Relaxed structures: BaCaPtAl

In BaCaPtAl, one Ba atom in 7 was replaced by K, Sr or La. All runs used one cell of 28 atoms, in which the atoms and the lattice relaxed.

BaCaPtAl (R3m), relaxed in PBEsol:
{"group": "R3m", "cell": {"a": 4.357, "c": 23.595}, "sites": [["Al", "3a", 0, 0, 0.7634], ["Ba", "3a", 0, 0, 0.0011], ["Ca", "3a", 0, 0, 0.1732], ["Pt", "3a", 0, 0, 0.4299]]}

BaCaPtAl (R3m), relaxed in HSE06:
{"group": "R3m", "cell": {"a": 4.374, "c": 24.554}, "sites": [["Al", "3a", 0, 0, 0.2368], ["Ba", "3a", 0, 0, 0.9981], ["Ca", "3a", 0, 0, 0.827], ["Pt", "3a", 0, 0, 0.5705]]}

BaCaPtAl (R3m), relaxed in HSEsol:
{"group": "R3m", "cell": {"a": 4.351, "c": 24.075}, "sites": [["Al", "3a", 0, 0, 0.2366], ["Ba", "3a", 0, 0, 0.998], ["Ca", "3a", 0, 0, 0.8272], ["Pt", "3a", 0, 0, 0.5706]]}

K substituting for Ba in BaCaPtAl (R3m), 1 in 7, relaxed in r2SCAN:
{"group": "R3", "cell": {"a": 11.472, "c": 24.824}, "sites": [["Al", "3a", 0, 0, 0.7616], ["Al", "9b", 0.053, 0.2393, 0.4299], ["Al", "9b", 0.1489, 0.7126, 0.7637], ["Ba", "9b", 0.0496, 0.2419, 0.6683], ["Ba", "9b", 0.1434, 0.7201, 0.0018], ["Ca", "3a", 0, 0, 0.176], ["Ca", "9b", 0.0473, 0.2368, 0.8388], ["Ca", "9b", 0.1451, 0.7189, 0.1735], ["K", "3a", 0, 0, 0.9936], ["Pt", "3a", 0, 0, 0.4299], ["Pt", "9b", 0.0479, 0.2429, 0.0999], ["Pt", "9b", 0.1373, 0.7084, 0.4282]]}

K substituting for Ba in BaCaPtAl (R3m), 1 in 7, relaxed in PBEsol:
{"group": "R3", "cell": {"a": 11.472, "c": 23.806}, "sites": [["Al", "3a", 0, 0, 0.761], ["Al", "9b", 0.0529, 0.2393, 0.4302], ["Al", "9b", 0.1489, 0.7121, 0.7633], ["Ba", "9b", 0.049, 0.2419, 0.668], ["Ba", "9b", 0.1439, 0.7194, 0.0019], ["Ca", "3a", 0, 0, 0.1765], ["Ca", "9b", 0.048, 0.2365, 0.839], ["Ca", "9b", 0.1446, 0.7187, 0.1739], ["K", "3a", 0, 0, 0.9918], ["Pt", "3a", 0, 0, 0.4308], ["Pt", "9b", 0.0476, 0.243, 0.1003], ["Pt", "9b", 0.1373, 0.7083, 0.4278]]}

K substituting for Ba in BaCaPtAl (R3m), 1 in 7, relaxed in HSE06:
{"group": "R3", "cell": {"a": 11.499, "c": 24.802}, "sites": [["Al", "3a", 0, 0, 0.7614], ["Al", "9b", 0.054, 0.2394, 0.4296], ["Al", "9b", 0.1503, 0.7125, 0.7633], ["Ba", "9b", 0.0493, 0.2417, 0.6688], ["Ba", "9b", 0.1435, 0.7208, 0.0022], ["Ca", "3a", 0, 0, 0.1767], ["Ca", "9b", 0.0471, 0.2368, 0.839], ["Ca", "9b", 0.1451, 0.7194, 0.1739], ["K", "3a", 0, 0, 0.992], ["Pt", "3a", 0, 0, 0.4297], ["Pt", "9b", 0.0481, 0.2439, 0.0997], ["Pt", "9b", 0.1361, 0.7071, 0.428]]}

K substituting for Ba in BaCaPtAl (R3m), 1 in 7, relaxed in HSEsol:
{"group": "R3", "cell": {"a": 11.433, "c": 24.362}, "sites": [["Al", "3a", 0, 0, 0.2389], ["Al", "9b", 0.0453, 0.8173, 0.9033], ["Al", "9b", 0.1484, 0.4271, 0.2369], ["Ba", "9b", 0.0546, 0.8105, 0.6644], ["Ba", "9b", 0.1404, 0.4245, 0.9978], ["Ca", "3a", 0, 0, 0.8231], ["Ca", "9b", 0.0533, 0.812, 0.4929], ["Ca", "9b", 0.1441, 0.4302, 0.8279], ["K", "3a", 0, 0, 0.0078], ["Pt", "3a", 0, 0, 0.5701], ["Pt", "9b", 0.0398, 0.8022, 0.239], ["Pt", "9b", 0.1367, 0.4223, 0.5668]]}

Sr substituting for Ba in BaCaPtAl (R3m), 1 in 7, relaxed in r2SCAN:
{"group": "R3", "cell": {"a": 11.512, "c": 24.496}, "sites": [["Al", "3a", 0, 0, 0.7611], ["Al", "9b", 0.049, 0.2391, 0.4298], ["Al", "9b", 0.1428, 0.7141, 0.764], ["Ba", "9b", 0.0502, 0.2415, 0.6668], ["Ba", "9b", 0.1428, 0.7169, 0.0005], ["Ca", "3a", 0, 0, 0.1737], ["Ca", "9b", 0.0466, 0.2338, 0.8402], ["Ca", "9b", 0.145, 0.7157, 0.173], ["Pt", "3a", 0, 0, 0.4296], ["Pt", "9b", 0.047, 0.2378, 0.0968], ["Pt", "9b", 0.1424, 0.7136, 0.429], ["Sr", "3a", 0, 0, 0.0084]]}

Sr substituting for Ba in BaCaPtAl (R3m), 1 in 7, relaxed in PBEsol:
{"group": "R3", "cell": {"a": 11.511, "c": 23.481}, "sites": [["Al", "3a", 0, 0, 0.2401], ["Al", "9b", 0.0474, 0.8098, 0.9024], ["Al", "9b", 0.1431, 0.4278, 0.2368], ["Ba", "9b", 0.0498, 0.8091, 0.6661], ["Ba", "9b", 0.141, 0.4242, 0.0002], ["Ca", "3a", 0, 0, 0.8256], ["Ca", "9b", 0.0486, 0.8112, 0.4932], ["Ca", "9b", 0.147, 0.4339, 0.8265], ["Pt", "3a", 0, 0, 0.5698], ["Pt", "9b", 0.0469, 0.8089, 0.2384], ["Pt", "9b", 0.1424, 0.4287, 0.5693], ["Sr", "3a", 0, 0, 0.9926]]}

Sr substituting for Ba in BaCaPtAl (R3m), 1 in 7, relaxed in HSE06:
{"group": "R3", "cell": {"a": 11.547, "c": 24.443}, "sites": [["Al", "3a", 0, 0, 0.2391], ["Al", "9b", 0.047, 0.8095, 0.9029], ["Al", "9b", 0.1435, 0.4275, 0.2372], ["Ba", "9b", 0.0506, 0.8095, 0.6658], ["Ba", "9b", 0.1421, 0.425, 0.9993], ["Ca", "3a", 0, 0, 0.826], ["Ca", "9b", 0.0494, 0.812, 0.4935], ["Ca", "9b", 0.146, 0.4327, 0.8263], ["Pt", "3a", 0, 0, 0.5709], ["Pt", "9b", 0.0467, 0.8088, 0.238], ["Pt", "9b", 0.142, 0.4286, 0.5699], ["Sr", "3a", 0, 0, 0.992]]}

Sr substituting for Ba in BaCaPtAl (R3m), 1 in 7, relaxed in HSEsol:
{"group": "R3", "cell": {"a": 11.49, "c": 23.954}, "sites": [["Al", "3a", 0, 0, 0.7606], ["Al", "9b", 0.0492, 0.2391, 0.4297], ["Al", "9b", 0.1429, 0.7137, 0.7639], ["Ba", "9b", 0.0502, 0.242, 0.6674], ["Ba", "9b", 0.1429, 0.7172, 0.0011], ["Ca", "3a", 0, 0, 0.1739], ["Ca", "9b", 0.0468, 0.2337, 0.8401], ["Ca", "9b", 0.145, 0.7159, 0.1731], ["Pt", "3a", 0, 0, 0.4296], ["Pt", "9b", 0.0468, 0.2381, 0.0967], ["Pt", "9b", 0.1422, 0.7134, 0.4283], ["Sr", "3a", 0, 0, 0.0079]]}

La substituting for Ba in BaCaPtAl (R3m), 1 in 7, relaxed in r2SCAN:
{"group": "R3", "cell": {"a": 11.558, "c": 24.35}, "sites": [["Al", "3a", 0, 0, 0.7604], ["Al", "9b", 0.0468, 0.2393, 0.4286], ["Al", "9b", 0.1387, 0.7152, 0.7656], ["Ba", "9b", 0.0532, 0.2428, 0.6664], ["Ba", "9b", 0.141, 0.7158, 0.9997], ["Ca", "3a", 0, 0, 0.1743], ["Ca", "9b", 0.0436, 0.2315, 0.8401], ["Ca", "9b", 0.1469, 0.7135, 0.1715], ["La", "3a", 0, 0, 0.0225], ["Pt", "3a", 0, 0, 0.4265], ["Pt", "9b", 0.0462, 0.2336, 0.0949], ["Pt", "9b", 0.1456, 0.7163, 0.4298]]}

La substituting for Ba in BaCaPtAl (R3m), 1 in 7, relaxed in PBEsol:
{"group": "R3", "cell": {"a": 11.536, "c": 23.353}, "sites": [["Al", "3a", 0, 0, 0.2405], ["Al", "9b", 0.049, 0.806, 0.9006], ["Al", "9b", 0.14, 0.4275, 0.2384], ["Ba", "9b", 0.0483, 0.8063, 0.6674], ["Ba", "9b", 0.1433, 0.4232, 0.001], ["Ca", "3a", 0, 0, 0.8244], ["Ca", "9b", 0.0457, 0.8133, 0.4946], ["Ca", "9b", 0.1463, 0.4364, 0.8259], ["La", "3a", 0, 0, 0.9791], ["Pt", "3a", 0, 0, 0.5737], ["Pt", "9b", 0.0499, 0.8122, 0.2373], ["Pt", "9b", 0.1467, 0.4332, 0.5712]]}

La substituting for Ba in BaCaPtAl (R3m), 1 in 7, relaxed in HSE06:
{"group": "R3", "cell": {"a": 11.609, "c": 24.22}, "sites": [["Al", "3a", 0, 0, 0.7601], ["Al", "9b", 0.0472, 0.2395, 0.428], ["Al", "9b", 0.1388, 0.7151, 0.7656], ["Ba", "9b", 0.0535, 0.2431, 0.6668], ["Ba", "9b", 0.1411, 0.7163, 0], ["Ca", "3a", 0, 0, 0.1747], ["Ca", "9b", 0.0432, 0.2314, 0.8401], ["Ca", "9b", 0.1476, 0.714, 0.1713], ["La", "3a", 0, 0, 0.0236], ["Pt", "3a", 0, 0, 0.4259], ["Pt", "9b", 0.046, 0.2336, 0.0951], ["Pt", "9b", 0.1455, 0.716, 0.4294]]}

La substituting for Ba in BaCaPtAl (R3m), 1 in 7, relaxed in HSEsol:
{"group": "R3", "cell": {"a": 11.529, "c": 23.822}, "sites": [["Al", "3a", 0, 0, 0.2402], ["Al", "9b", 0.0487, 0.8056, 0.9007], ["Al", "9b", 0.1407, 0.4273, 0.2388], ["Ba", "9b", 0.0492, 0.8071, 0.6668], ["Ba", "9b", 0.1437, 0.4233, 0], ["Ca", "3a", 0, 0, 0.825], ["Ca", "9b", 0.0468, 0.8142, 0.4953], ["Ca", "9b", 0.1452, 0.4357, 0.8265], ["La", "3a", 0, 0, 0.977], ["Pt", "3a", 0, 0, 0.5743], ["Pt", "9b", 0.0496, 0.8123, 0.2374], ["Pt", "9b", 0.1461, 0.4331, 0.5713]]}
